Computed properties of BaAuSi3 (I4mm)

BaAuSi3 was derived from BaPdSi3 (I4mm) by replacing Pd by Au.

Method
Structure relaxed by r2SCAN in our DFT code. Relaxed separately: the hybrid HSE06 (our DFT code).

Computing times, on virtual CPUs of a shared AMD EPYC server
Method | k-points | One run
r2SCAN (our DFT code) | 9×9×9 | 61 s on 1 CPU
OFR2 (VASP) | 9×9×9 | not given
r2SCAN+SOC (our DFT code) | 9×9×9 | 1.9 min on 4 CPUs
HSE06 (our DFT code) | 7×7×7 | 78 s on 2 CPUs
HISS+SOC (our DFT code) | 7×7×7 | 3.2 min on 8 CPUs
One run is the wall time to compute the 5-atom cell from scratch, at fixed geometry with those k-points, plus any analysis of its bands, orbitals and charges, which differs between methods.

The plasma energy is the unscreened one, from the bands' slopes on the Fermi surface, which was sampled on a fine grid of its own, and not on the k-mesh. It is not the plasmon's energy, which is shifted by transitions between bands. Among metals that have been measured, Drude fits to optical data mostly come within 10% of such values for simple and noble metals. They are up to about 40% lower for transition metals and their compounds, and lower still for strongly correlated ones. The mean over directions is a root mean square, and can be far from the value in any one direction: here the values in the basal plane and along c differ by a factor of up to 2.5. Spin-orbit coupling can matter with Au: in tests on metals with 5d elements, it lowered the plasma energy by 5% typically and 17% at most. The resistivity is only the part that phonons cause in a perfect, ordered crystal, by the Boltzmann equation with harmonic phonons and no thermal expansion. In tests, half of 74 compounds measured 1.1 to 2 times r2SCAN's value, or 1.2 to 2.1 times PBEsol's, in part from their defects. A quarter measured more, carbides often several times as much, and a few about a third less than was computed. Spin-orbit coupling is left out, and can matter with Au: in tests with Ta, W, Re, Ir and Pt, leaving it out put the resistivity 4 to 36% low. The mean over directions is the inverse of the mean conductivity, and is near a polycrystal's value. HSE06 tends to make a metal's bands too wide and its moments too large, so a GGA is often nearer to measurement.

Structure
The crystal is tetragonal (I4mm). Its primitive cell in JSON:
{"lattice_angstrom": [[-4.5154, 0.0, 0.0], [0.0, 4.5154, 0.0], [2.2577, -2.2577, -5.0578]], "species": ["Si", "Si", "Si", "Au", "Ba"], "fractional": [[0.3802, 0.3802, 0.7603], [0.7575, 0.2575, 0.515], [0.2575, 0.7575, 0.515], [0.6427, 0.6427, 0.2855], [0.0014, 0.0014, 0.0028]]}

Stability
At 0 K, r2SCAN finds no imaginary vibration in a supercell of 135 atoms.

Properties
Method | Formation energy (eV/atom) | Volume per atom (Å³) | Resistivity from phonons at 300 K (mean over directions), in μΩ cm | Drude plasma energy (mean over directions), in eV
r2SCAN | −0.382 | 20.62 | 19.0 | 5.01
HSE06 | −0.361 | 20.42 | n/a | n/a

It has no band gap in r2SCAN. It has none in HSE06 or HISS+SOC either.